Computed properties of CaPb2I6 (C2/m)

CaPb2I6 was derived from MgPb2I6 (C2/m) by replacing Mg by Ca.

Structure relaxed by r2SCAN+rVV10 in our DFT code. Also run on that structure: the hybrid HSE06 (VASP) and PBEsol+SOC (VASP). Relaxed separately: rVV10 (our DFT code).

Computing times, on virtual CPUs of a shared AMD EPYC server
Method | k-points | One run
r2SCAN+rVV10 (our DFT code) | 5×5×2 | 50 s on 2 CPUs
rVV10 (our DFT code) | 5×5×2 | 53 s on 1 CPU
PBEsol+SOC (VASP) | 5×5×2 | not given
MS0 (VASP) | 5×5×2 | not given
mBJ (VASP) | 5×5×2 | not given
HISS (our DFT code) | 3×3×1 | 77 s on 1 CPU
HSE06 (VASP) | 3×3×1 | not given
One run is the wall time to compute the 9-atom cell from scratch, at fixed geometry with those k-points, plus any analysis of its bands, orbitals and charges, which differs between methods.

The formation energy's elemental references include the I2 molecule.

data_CaPb2I6
_symmetry_space_group_name_H-M 'C2/m'
_symmetry_Int_Tables_number 12
_cell_length_a 16.12
_cell_length_b 4.527
_cell_length_c 10.566
_cell_angle_alpha 90
_cell_angle_beta 102.37
_cell_angle_gamma 90
loop_
_atom_site_label
_atom_site_fract_x
_atom_site_fract_y
_atom_site_fract_z
Ca1 0 0 0
I1 0.0208 0 0.3022
I2 0.312 0 0.3552
I3 0.6377 0 0.0213
Pb1 0.6666 0 0.3326

Ca has 6 I at 3.14 Å; Pb has 6 I at 3.22 to 3.24 Å.

Band gap (eV): r2SCAN+rVV10 gives 2.93, HSE06 gives 3.30, rVV10 gives 2.36, PBEsol+SOC gives 1.86
Formation energy (eV/atom): r2SCAN+rVV10 gives −1.379, rVV10 gives −1.325
Volume per atom (Å³): r2SCAN+rVV10 gives 41.84, rVV10 gives 42.03
Bulk modulus (GPa): rVV10 gives 17
Harmonic-mean electron mass (m_e): r2SCAN+rVV10 gives 0.438, rVV10 gives 0.399
Harmonic-mean hole mass (m_e): r2SCAN+rVV10 gives 0.77, rVV10 gives 0.70

In r2SCAN+rVV10 the gap is indirect; the valence edge is mainly I p; the conduction edge is mainly Pb p. mBJ in the program VASP disagrees on the harmonic-mean electron mass, giving 0.558 m_e. Local-orbital LDA in the program CP2K disagrees on the volume per atom, giving 38.70 Å³.

At 0 K, r2SCAN+rVV10 finds no imaginary vibration at the zone centre.